Relaxed structures: Si

Films of Si with (001) faces were cut to different thicknesses. Each has the bulk's composition, and bare surfaces. The in-plane lattice was held at the bulk's, and all atoms relaxed.

The (001) surface of Si (I41/amd), 4.6 Å film, relaxed in PBEsol (VASP):
7
Lattice="4.7644 0 0 0 4.7644 0 0 0 16.9483" pbc="T T F"
Si 2.382 2.382 7.087
Si 2.382 0 7.255
Si 0 0 7.489
Si 0 2.382 8.474
Si 2.382 2.382 9.459
Si 2.382 0 9.693
Si 0 0 9.861

The (001) surface of Si (I41/amd), 10.5 Å film, relaxed in PBEsol (VASP):
16
Lattice="4.7644 0 0 0 4.7644 0 0 0 22.8707" pbc="T T F"
Si 2.382 2.382 6.803
Si 2.382 0 7.333
Si 0 2.382 7.651
Si 0 0 8.153
Si 2.382 2.382 9.238
Si 2.382 0 9.781
Si 0 2.382 10.161
Si 0 0 10.668
Si 2.382 0 12.203
Si 2.382 2.382 12.71
Si 0 0 13.09
Si 0 2.382 13.632
Si 2.382 0 14.717
Si 2.382 2.382 15.219
Si 0 0 15.538
Si 0 2.382 16.068

The (001) surface of Si (I41/amd), 16.5 Å film, relaxed in PBEsol (VASP):
25
Lattice="4.7644 0 0 0 4.7644 0 0 0 28.7931" pbc="T T F"
Si 2.382 2.382 6.863
Si 2.382 0 7.32
Si 0 0 8.028
Si 0 2.382 8.185
Si 2.382 2.382 9.274
Si 2.382 0 9.84
Si 0 0 10.505
Si 0 2.382 11.067
Si 2.382 2.382 11.875
Si 2.382 0 12.419
Si 0 0 13.127
Si 0 2.382 13.696
Si 2.382 2.382 14.397
Si 2.382 0 15.097
Si 0 0 15.666
Si 0 2.382 16.374
Si 2.382 2.382 16.918
Si 2.382 0 17.726
Si 0 0 18.289
Si 0 2.382 18.953
Si 2.382 2.382 19.519
Si 2.382 0 20.608
Si 0 0 20.765
Si 0 2.382 21.473
Si 2.382 2.382 21.93

The (001) surface of Si (I41/amd), 22.4 Å film, relaxed in PBEsol (VASP):
34
Lattice="4.7644 0 0 0 4.7644 0 0 0 34.7155" pbc="T T F"
Si 2.382 2.382 6.857
Si 2.382 0 7.295
Si 0 0 7.99
Si 0 2.382 8.204
Si 2.382 2.382 9.273
Si 2.382 0 9.829
Si 0 0 10.485
Si 0 2.382 11.053
Si 2.382 2.382 11.915
Si 2.382 0 12.415
Si 0 0 13.143
Si 0 2.382 13.723
Si 2.382 2.382 14.436
Si 2.382 0 15.049
Si 0 0 15.714
Si 0 2.382 16.342
Si 2.382 2.382 17.068
Si 2.382 0 17.648
Si 0 0 18.373
Si 0 2.382 19.002
Si 2.382 2.382 19.667
Si 2.382 0 20.279
Si 0 0 20.993
Si 0 2.382 21.572
Si 2.382 2.382 22.301
Si 2.382 0 22.801
Si 0 0 23.663
Si 0 2.382 24.231
Si 2.382 2.382 24.887
Si 2.382 0 25.443
Si 0 0 26.511
Si 0 2.382 26.725
Si 2.382 2.382 27.421
Si 2.382 0 27.858
